Relaxed structures: MgSc2Hf

Films of MgSc2Hf with (10-10) faces were cut to different thicknesses. Each has the bulk's composition, and bare surfaces. The in-plane lattice was held at the bulk's, and all atoms relaxed.

MgSc2Hf (R-3m), relaxed in PBEsol:
{"group": "R-3m", "cell": {"a": 3.178, "c": 31.166}, "sites": [["Hf", "3b", 0, 0, 0.5], ["Mg", "3a", 0, 0, 0], ["Sc", "6c", 0, 0, 0.2467]]}

The (10-10) surface of MgSc2Hf (R-3m), 4.6 Å film, relaxed in r2SCAN:
20
Lattice="31.48 0 0 0 3.2299 0 0 0 16.6711" pbc="T T F"
Hf 26.236 1.615 6.613
Sc 18.056 1.615 6.668
Mg 10.519 1.615 6.787
Sc 2.793 1.615 6.86
Mg 20.774 0 7.245
Sc 28.708 0 7.227
Sc 13.362 0 7.274
Hf 5.244 0 7.656
Sc 23.619 1.615 8.001
Mg 0 1.615 8.336
Hf 15.74 1.615 8.336
Sc 7.861 1.615 8.67
Hf 26.236 0 9.016
Sc 2.772 0 9.444
Mg 10.706 0 9.427
Sc 18.118 0 9.397
Sc 28.687 1.615 9.811
Mg 20.961 1.615 9.884
Sc 13.424 1.615 10.003
Hf 5.244 1.615 10.058

The (10-10) surface of MgSc2Hf (R-3m), 4.6 Å film, relaxed in PBEsol:
20
Lattice="31.1669 0 0 0 3.1783 0 0 0 16.6711" pbc="T T F"
Hf 25.94 1.589 6.564
Sc 17.797 1.589 6.651
Mg 10.387 1.589 6.77
Sc 2.804 1.589 6.913
Mg 20.533 0 7.214
Sc 28.392 0 7.208
Sc 13.213 0 7.317
Hf 5.24 0 7.723
Sc 23.355 1.589 7.969
Mg 0 1.589 8.336
Hf 15.583 1.589 8.336
Sc 7.811 1.589 8.702
Hf 25.927 0 8.948
Sc 17.954 0 9.354
Sc 2.775 0 9.464
Mg 10.633 0 9.457
Sc 28.363 1.589 9.758
Mg 20.78 1.589 9.902
Sc 13.369 1.589 10.02
Hf 5.227 1.589 10.107

The (10-10) surface of MgSc2Hf (R-3m), 5.5 Å film, relaxed in r2SCAN:
24
Lattice="31.48 0 0 0 3.2299 0 0 0 17.5889" pbc="T T F"
Hf 26.434 1.615 6.032
Sc 2.65 1.615 6.72
Mg 10.877 1.615 6.671
Sc 28.832 0 7.087
Sc 17.88 1.615 7.168
Mg 20.637 0 7.519
Hf 5.104 0 7.584
Sc 13.49 0 7.748
Sc 23.651 1.615 7.723
Sc 7.812 1.615 8.251
Mg 31.439 1.615 8.308
Hf 26.168 0 8.409
Hf 15.805 1.615 9.18
Sc 2.681 0 9.338
Mg 10.535 0 9.28
Sc 28.483 1.615 9.841
Sc 18.323 0 9.866
Hf 5.39 1.615 10.005
Mg 21.336 1.615 10.07
Sc 24.094 0 10.421
Sc 13.142 1.615 10.502
Sc 7.843 0 10.869
Mg 31.096 0 10.918
Hf 15.539 0 11.557

The (10-10) surface of MgSc2Hf (R-3m), 5.5 Å film, relaxed in PBEsol:
24
Lattice="31.1669 0 0 0 3.1783 0 0 0 17.5889" pbc="T T F"
Hf 26.136 1.589 6.133
Mg 10.706 1.589 6.63
Sc 2.622 1.589 6.752
Sc 28.527 0 7.105
Sc 17.714 1.589 7.105
Mg 20.458 0 7.5
Hf 5.067 0 7.592
Sc 13.317 0 7.755
Sc 23.43 1.589 7.817
Sc 7.723 1.589 8.256
Mg 31.129 1.589 8.31
Hf 25.931 0 8.503
Hf 15.625 1.589 9.085
Sc 2.666 0 9.333
Mg 10.427 0 9.279
Sc 18.126 0 9.772
Sc 28.239 1.589 9.834
Hf 5.322 1.589 9.997
Mg 21.097 1.589 10.089
Sc 23.842 0 10.484
Sc 13.029 1.589 10.484
Sc 7.767 0 10.837
Mg 30.849 0 10.959
Hf 15.42 0 11.456
